Relaxed structures: Rh4NiIn5

Films of Rh4NiIn5 with (110) faces were cut to different thicknesses. Each has the bulk's composition, and bare surfaces. The in-plane lattice was held at the bulk's, and all atoms relaxed.

The (110) surface of Rh4NiIn5 (P4/mmm), 4.4 Å film, relaxed in r2SCAN:
20
Lattice="16.3025 0 0 0 4.4581 0 0 0 15.2119" pbc="T T F"
In 1.59 0 6.307
In 4.84 0 6.341
In 8.151 0 6.337
In 11.463 0 6.341
In 14.713 0 6.307
Rh 3.166 2.229 6.637
Rh 13.137 2.229 6.637
Rh 6.493 2.229 6.656
Rh 9.809 2.229 6.656
Ni 0 2.229 6.79
Ni 0 0 8.421
Rh 3.166 0 8.575
Rh 6.493 0 8.556
Rh 9.809 0 8.556
Rh 13.137 0 8.575
In 1.59 2.229 8.905
In 4.84 2.229 8.871
In 8.151 2.229 8.875
In 11.463 2.229 8.871
In 14.713 2.229 8.905

The (110) surface of Rh4NiIn5 (P4/mmm), 4.4 Å film, relaxed in PBEsol:
20
Lattice="16.3211 0 0 0 4.424 0 0 0 15.2119" pbc="T T F"
In 1.595 0 6.31
In 4.852 0 6.336
In 8.161 0 6.331
In 11.469 0 6.336
In 14.726 0 6.31
Rh 3.181 2.212 6.652
Rh 6.504 2.212 6.673
Rh 9.817 2.212 6.673
Rh 13.14 2.212 6.652
Ni 0 2.212 6.802
Ni 0 0 8.409
Rh 6.504 0 8.538
Rh 9.817 0 8.538
Rh 3.181 0 8.56
Rh 13.14 0 8.56
In 1.595 2.212 8.901
In 4.852 2.212 8.876
In 8.161 2.212 8.881
In 11.469 2.212 8.876
In 14.726 2.212 8.901

The (110) surface of Rh4NiIn5 (P4/mmm), 4.4 Å film, relaxed in r2SCAN+rVV10:
20
Lattice="16.2204 0 0 0 4.4423 0 0 0 15.2119" pbc="T T F"
In 1.577 0 6.304
In 4.814 0 6.339
In 8.11 0 6.335
In 11.406 0 6.339
In 14.643 0 6.304
Rh 3.148 2.221 6.64
Rh 13.072 2.221 6.64
Rh 6.46 2.221 6.658
Rh 9.761 2.221 6.658
Ni 0 2.221 6.787
Ni 0 0 8.425
Rh 3.148 0 8.571
Rh 6.46 0 8.554
Rh 9.761 0 8.554
Rh 13.072 0 8.571
In 1.577 2.221 8.908
In 4.814 2.221 8.873
In 8.11 2.221 8.876
In 11.406 2.221 8.873
In 14.643 2.221 8.908

The (110) surface of Rh4NiIn5 (P4/mmm), 6.6 Å film, relaxed in r2SCAN:
30
Lattice="16.3025 0 0 0 4.4581 0 0 0 17.4238" pbc="T T F"
In 1.561 0 6.313
In 4.841 0 6.338
In 8.151 0 6.337
In 11.461 0 6.338
In 14.741 0 6.313
Rh 3.17 2.229 6.604
Rh 6.496 2.229 6.617
Rh 9.806 2.229 6.617
Rh 13.132 2.229 6.604
Ni 0 2.229 6.666
Ni 0 0 8.712
Rh 3.185 0 8.712
Rh 6.497 0 8.712
Rh 9.805 0 8.712
Rh 13.117 0 8.712
In 1.558 2.229 8.712
In 4.836 2.229 8.712
In 8.151 2.229 8.712
In 11.466 2.229 8.712
In 14.745 2.229 8.712
Ni 0 2.229 10.758
Rh 3.17 2.229 10.82
Rh 6.496 2.229 10.807
Rh 9.806 2.229 10.807
Rh 13.132 2.229 10.82
In 1.561 0 11.111
In 4.841 0 11.086
In 8.151 0 11.087
In 11.461 0 11.086
In 14.741 0 11.111

The (110) surface of Rh4NiIn5 (P4/mmm), 6.6 Å film, relaxed in PBEsol:
30
Lattice="16.3211 0 0 0 4.424 0 0 0 17.4238" pbc="T T F"
In 1.571 0 6.349
In 4.861 0 6.348
In 8.161 0 6.342
In 11.461 0 6.348
In 14.75 0 6.349
Rh 3.194 2.212 6.625
Rh 6.512 2.212 6.627
Rh 9.809 2.212 6.627
Rh 13.127 2.212 6.625
Ni 0 2.212 6.69
Ni 0 0 8.712
Rh 3.215 0 8.712
Rh 6.515 0 8.712
Rh 9.806 0 8.712
Rh 13.106 0 8.712
In 1.567 2.212 8.712
In 4.859 2.212 8.712
In 8.161 2.212 8.712
In 11.462 2.212 8.712
In 14.754 2.212 8.712
Ni 0 2.212 10.734
Rh 3.194 2.212 10.799
Rh 6.512 2.212 10.797
Rh 9.809 2.212 10.797
Rh 13.127 2.212 10.799
In 1.571 0 11.075
In 4.861 0 11.076
In 8.161 0 11.082
In 11.461 0 11.076
In 14.75 0 11.075

The (110) surface of Rh4NiIn5 (P4/mmm), 6.6 Å film, relaxed in r2SCAN+rVV10:
30
Lattice="16.2204 0 0 0 4.4423 0 0 0 17.4238" pbc="T T F"
In 1.551 0 6.315
In 4.814 0 6.341
In 8.11 0 6.344
In 11.406 0 6.341
In 14.669 0 6.315
Rh 3.151 2.221 6.607
Rh 6.461 2.221 6.621
Rh 9.76 2.221 6.621
Rh 13.069 2.221 6.607
Ni 0 2.221 6.665
Ni 0 0 8.712
Rh 3.164 0 8.712
Rh 6.461 0 8.712
Rh 9.759 0 8.712
Rh 13.057 0 8.712
In 1.547 2.221 8.712
In 4.809 2.221 8.712
In 8.11 2.221 8.712
In 11.412 2.221 8.712
In 14.674 2.221 8.712
Ni 0 2.221 10.758
Rh 3.151 2.221 10.817
Rh 6.461 2.221 10.803
Rh 9.76 2.221 10.803
Rh 13.069 2.221 10.817
In 1.551 0 11.109
In 4.814 0 11.082
In 8.11 0 11.08
In 11.406 0 11.082
In 14.669 0 11.109
